Relaxed structures: Sc8Si3Te4Se

One point defect at a time was put into Sc8Si3Te4Se: Sc vacancy (next to 3 Si and 3 Te); Te vacancy (site 1 of 2); Si interstitial. The perfect cell has 32 atoms. Its lattice was held, and the atoms relaxed.

A neutral Sc vacancy (next to 3 Si and 3 Te) in Sc8Si3Te4Se (R-3m), 32-atom cell, relaxed in r2SCAN:
{"group": "R3m", "cell": {"a": 7.986, "c": 40.053}, "sites": [["Sc", "3a", 0, 0, 0.1223], ["Sc", "3a", 0, 0, 0.3806], ["Sc", "3a", 0, 0, 0.6198], ["Sc", "9b", 0.006, 0.503, 0.1205], ["Sc", "9b", 0.0129, 0.5064, 0.6183], ["Sc", "9b", 0.1719, 0.3437, 0.2134], ["Sc", "9b", 0.1722, 0.3444, 0.7143], ["Se", "3a", 0, 0, 0.2499], ["Se", "3a", 0, 0, 0.7498], ["Si", "9b", 0.1668, 0.3335, 0.0837], ["Si", "9b", 0.1684, 0.3367, 0.5822], ["Te", "3a", 0, 0, 0.4998], ["Te", "3a", 0, 0, 0], ["Te", "9b", 0.0004, 0.5002, 0], ["Te", "9b", 0.004, 0.502, 0.5001]]}

A neutral Sc vacancy (next to 3 Si and 3 Te) in Sc8Si3Te4Se (R-3m), 32-atom cell, relaxed in PBEsol:
{"group": "R3m", "cell": {"a": 7.868, "c": 39.588}, "sites": [["Sc", "3a", 0, 0, 0.3811], ["Sc", "3a", 0, 0, 0.6196], ["Sc", "3a", 0, 0, 0.8772], ["Sc", "9b", 0.0069, 0.5035, 0.1205], ["Sc", "9b", 0.0097, 0.5048, 0.6192], ["Sc", "9b", 0.1692, 0.3383, 0.2127], ["Sc", "9b", 0.1709, 0.3419, 0.7141], ["Se", "3a", 0, 0, 0.2502], ["Se", "3a", 0, 0, 0.7501], ["Si", "9b", 0.0114, 0.5057, 0.752], ["Si", "9b", 0.1669, 0.3337, 0.5828], ["Te", "3a", 0, 0, 0], ["Te", "3a", 0, 0, 0.5001], ["Te", "9b", 0.0018, 0.5009, 0.0002], ["Te", "9b", 0.1707, 0.3415, 0.8327]]}

A neutral Te vacancy (site 1 of 2) in Sc8Si3Te4Se (R-3m), 32-atom cell, relaxed in r2SCAN:
{"group": "R-3m", "cell": {"a": 7.986, "c": 40.053}, "sites": [["Sc", "6c", 0, 0, 0.1188], ["Sc", "6c", 0, 0, 0.3803], ["Sc", "18h", 0.0098, 0.5049, 0.1189], ["Sc", "18h", 0.0132, 0.5066, 0.6203], ["Se", "6c", 0, 0, 0.2515], ["Si", "18h", 0.0009, 0.5004, 0.7493], ["Te", "3b", 0, 0, 0.5], ["Te", "9d", 0, 0.5, 0.5], ["Te", "9e", 0, 0.5, 0]]}

A neutral Te vacancy (site 1 of 2) in Sc8Si3Te4Se (R-3m), 32-atom cell, relaxed in PBEsol:
{"group": "R-3m", "cell": {"a": 7.868, "c": 39.588}, "sites": [["Sc", "6c", 0, 0, 0.1191], ["Sc", "6c", 0, 0, 0.3799], ["Sc", "18h", 0.0077, 0.5039, 0.1192], ["Sc", "18h", 0.0119, 0.5059, 0.6207], ["Se", "6c", 0, 0, 0.2518], ["Si", "18h", 0.0008, 0.5004, 0.7493], ["Te", "3b", 0, 0, 0.5], ["Te", "9d", 0, 0.5, 0.5], ["Te", "9e", 0, 0.5, 0]]}

A neutral Si interstitial in Sc8Si3Te4Se (R-3m), 32-atom cell, relaxed in r2SCAN:
33
Lattice="-3.993 -6.9162 0 3.993 -6.9162 0 -3.993 -2.3054 13.3509" pbc="T T T"
Te 0.099 -6.879 0.052
Te 2.014 -3.562 0.052
Te -1.918 -3.503 0.231
Sc 0.07 -11.677 1.916
Sc -1.976 -8.081 1.895
Sc 2.162 -8.055 1.916
Sc 0.089 -4.662 1.973
Se 0.079 -9.267 3.315
Si -3.894 -9.246 3.337
Si -1.926 -5.838 3.337
Si -1.914 -12.727 3.361
Sc -1.845 -3.546 4.713
Sc -1.967 -10.434 4.752
Sc -3.906 -6.966 4.777
Sc 0.066 -6.912 4.752
Te -3.913 -11.573 6.62
Te -1.926 -8.109 6.641
Te -3.874 -4.62 6.591
Te -1.929 -1.251 6.591
Sc -1.874 -12.75 8.291
Sc -3.95 -9.344 8.508
Sc 0.048 -9.249 8.482
Sc -1.869 -5.74 8.508
Se -3.754 -7.054 9.886
Si -2.029 -3.439 9.883
Si -3.933 -13.844 9.958
Si -1.957 -10.421 9.958
Si -2.318 -12.494 10.863
Sc -1.829 -8.166 11.434
Sc -5.882 -8.147 11.399
Sc -3.872 -4.665 11.399
Sc -4.37 -11.309 11.584
Te -7.878 -9.284 13.302

A neutral Si interstitial in Sc8Si3Te4Se (R-3m), 32-atom cell, relaxed in PBEsol:
33
Lattice="-3.9338 -6.8135 0 3.9338 -6.8135 0 -3.9338 -2.2712 13.1959" pbc="T T T"
Te 0.102 -6.778 0.063
Te 1.988 -3.513 0.063
Te -1.905 -3.442 0.193
Sc 0.051 -11.498 1.891
Sc -1.937 -7.967 1.855
Sc 2.116 -7.922 1.891
Sc 0.09 -4.594 1.942
Si -1.893 -12.534 3.33
Si -3.84 -9.104 3.289
Se 0.079 -9.13 3.268
Si -1.903 -5.749 3.289
Sc -1.929 -10.267 4.704
Sc -3.855 -6.859 4.733
Sc 0.06 -6.822 4.704
Sc -1.827 -3.488 4.655
Te -3.854 -11.402 6.54
Te -3.816 -4.543 6.512
Te -1.908 -1.237 6.512
Te -1.904 -7.986 6.562
Sc -1.837 -12.566 8.206
Sc -3.89 -9.188 8.392
Sc 0.032 -9.103 8.379
Sc -1.855 -5.664 8.392
Si -1.99 -3.393 9.736
Se -3.714 -6.941 9.772
Si -3.876 -13.636 9.863
Si -1.93 -10.266 9.863
Si -2.233 -12.338 10.78
Sc -5.774 -8.076 11.272
Sc -1.826 -8.031 11.318
Sc -3.76 -4.589 11.272
Sc -4.304 -11.142 11.445
Te -7.765 -9.144 13.148
